Relaxed structures: Pb2STe

In Pb2STe, a fraction x of the Te atoms was replaced by Se. Every composition used one cell of 8 atoms with 2 of these sites, and the atoms and the lattice relaxed.

Pb4S2TeSe (Fmm2), relaxed in r2SCAN (VASP):
{"group": "Fmm2", "cell": {"a": 8.733, "b": 12.32, "c": 8.988}, "sites": [["Pb", "8c", 0, 0.2424, 0.6538], ["Pb", "8d", 0.2411, 0, 0.3765], ["S", "8b", 0.25, 0.25, 0.3587], ["Se", "4a", 0, 0, 0.6124], ["Te", "4a", 0, 0, 0.1097]]}

Pb4S2TeSe (Fmm2), relaxed in PBEsol (Quantum ESPRESSO):
{"group": "Fmm2", "cell": {"a": 8.637, "b": 12.151, "c": 8.775}, "sites": [["Pb", "8c", 0, 0.2425, 0.6496], ["Pb", "8d", 0.2423, 0, 0.3735], ["S", "8b", 0.25, 0.25, 0.3633], ["Se", "4a", 0, 0, 0.6175], ["Te", "4a", 0, 0, 0.1099]]}

Pb2SSe (Pmm2), relaxed in r2SCAN (VASP):
{"group": "Pmm2", "cell": {"a": 4.3, "b": 6.072, "c": 4.342}, "sites": [["Pb", "1a", 0, 0, 0.2197], ["Pb", "1d", 0.5, 0.5, 0.7472], ["S", "1c", 0.5, 0, 0.7731], ["Se", "1b", 0, 0.5, 0.2599]]}
